Relaxed structures: RuPdSi4

Films of RuPdSi4 with (11-20) faces were cut to different thicknesses. Each has the bulk's composition, and bare surfaces. Indices refer to the conventional cell of the ordered crystal (R-3m). On the cubic axes of the simpler crystal in which Pd and Ru aren't told apart, (11-20) is of the type {110}. The in-plane lattice was held at the bulk's, and all atoms relaxed.

The (11-20) surface of RuPdSi4 (R-3m), 4.0 Å film, relaxed in PBEsol (Quantum ESPRESSO):
12
Lattice="6.985 0.0021 0 -2.2976 6.5442 0 0 0 15.003" pbc="T T F"
Pd -1.149 3.272 6.33
Ru 3.493 0.001 6.508
Si 5.942 0.736 6.535
Si -1.255 5.81 6.535
Si 3.59 2.397 6.745
Si 1.098 4.149 6.745
Si 2.246 0.877 8.258
Si 2.441 5.669 8.258
Si -0.106 2.538 8.468
Ru 2.344 3.273 8.495
Si 4.793 4.008 8.468
Pd 0 0 8.673

The (11-20) surface of RuPdSi4 (R-3m), 6.0 Å film, relaxed in PBEsol (Quantum ESPRESSO):
18
Lattice="6.985 0.0021 0 -2.2976 6.5442 0 0 0 17.0061" pbc="T T F"
Ru 3.493 0.001 6.509
Si 5.809 0.744 6.465
Pd -1.149 3.272 6.547
Si -1.121 5.802 6.465
Si 3.567 2.353 6.689
Si 1.12 4.194 6.689
Pd 0 0 8.503
Si 2.395 0.754 8.503
Si 0.043 2.419 8.503
Ru 2.344 3.273 8.503
Si 4.645 4.128 8.503
Si 2.292 5.792 8.503
Si 3.567 2.353 10.317
Si 1.12 4.194 10.317
Ru 3.493 0.001 10.497
Si 5.809 0.744 10.541
Pd -1.149 3.272 10.459
Si -1.121 5.802 10.541

The (11-20) surface of RuPdSi4 (R-3m), 8.0 Å film, relaxed in PBEsol (Quantum ESPRESSO):
24
Lattice="6.985 0.0021 0 -2.2976 6.5442 0 0 0 19.0091" pbc="T T F"
Ru 3.493 0.001 6.387
Pd -1.149 3.272 6.382
Si 5.908 0.681 6.451
Si -1.22 5.865 6.451
Si 3.408 2.453 6.567
Si 1.279 4.093 6.567
Si 2.422 0.776 8.346
Si 2.265 5.771 8.346
Si 0.026 2.48 8.369
Si 4.661 4.067 8.369
Pd 0 0 8.617
Ru 2.344 3.273 8.614
Ru 3.493 0.001 10.395
Pd -1.149 3.272 10.392
Si 5.81 0.795 10.64
Si -1.122 5.752 10.64
Si 3.414 2.499 10.663
Si 1.273 4.048 10.663
Si 2.428 0.821 12.442
Si 2.259 5.725 12.442
Pd 0 0 12.627
Si -0.072 2.593 12.559
Ru 2.344 3.273 12.623
Si 4.759 3.953 12.559
